Orthorhombic CaNiSi2 from first principles

The starting structure is a calculated one from the Materials Cloud three-dimensional crystals database, as copied in the data set Massive Atomic Diversity.

r2SCAN: meta-GGA DFT (our DFT code), gave the structure
HSE06: hybrid DFT (our DFT code), at the r2SCAN geometry
PBEsol: plane-wave DFT (our DFT code), relaxed for itself
SevenNet-l3i5: machine-learned potential, relaxed for itself

Computing times, on virtual CPUs of a shared AMD EPYC server
Method | k-points | One run
r2SCAN (our DFT code) | 9×8×8 | 76 s on 1 CPU
r2SCAN (VASP) | 9×8×8 | not given
PBEsol (our DFT code) | 9×8×8 | 42 s on 1 CPU
mBEEF (VASP) | 9×8×8 | not given
r2SCAN (our DFT code, second run) | 9×8×8 | 40 s on 1 CPU
HSE06 (our DFT code) | 9×8×8 | 86 s on 8 CPUs
SevenNet-l3i5 | n/a | under 1 s on 1 CPU
PBEsol+DMFT (w2dynamics) | 10×8×8 | not given
One run is the wall time to compute the 8-atom cell from scratch, at fixed geometry with those k-points, plus any analysis of its bands, orbitals and charges, which differs between methods. DMFT's k-points and times are for primitive cells, which can have fewer atoms, and one run covers its bands and all the iterations of its loop.

The properties listed below are for a state with no moment on Ni. HSE06 tends to make a metal's bands too wide and its moments too large, so a GGA is often nearer to measurement. The density of states is a broadened average over interpolated bands, and can be 20% or more from the value at the Fermi level itself.

Orthorhombic, Cmcm (No. 63), with a = 4.083 Å, b = 16.729 Å, c = 3.905 Å
Si 4c (0, 0.5410, 1/4), 4c (0, 0.2495, 1/4)
Ca 4c (0, 0.1080, 3/4)
Ni 4c (0, 0.6778, 1/4)

At 0 K, PBEsol finds no imaginary vibration at the zone centre.

Property | r2SCAN | HSE06 | PBEsol | SevenNet-l3i5
Formation energy (eV/atom) | −0.614 | n/a | −0.656 | −0.593
Volume per atom (Å³) | 16.67 | n/a | 16.37 | 16.96
Bulk modulus (GPa) | n/a | n/a | 103 | 90
Density of states at E_F (states/eV per atom) | 0.39 | 0.31 | 0.41 | n/a
Shear modulus (GPa) | n/a | n/a | 57 | 38
Debye temperature from elasticity (K) | n/a | n/a | 496 | 409
Highest phonon at Γ (cm⁻¹) | n/a | n/a | 432 | 410

It has no band gap in r2SCAN, and the states at the Fermi level are mainly Si p and Ni d. It has none in HSE06 either. Dynamical mean-field theory (PBEsol+DMFT in w2dynamics; U = 8.5 eV and J = 0.93 eV on Ni d) describes the paramagnet at 600 K. Such results depend on U and J. The paramagnet is a Fermi liquid. It has a mass enhancement of 1.1 and no large unscreened d moment.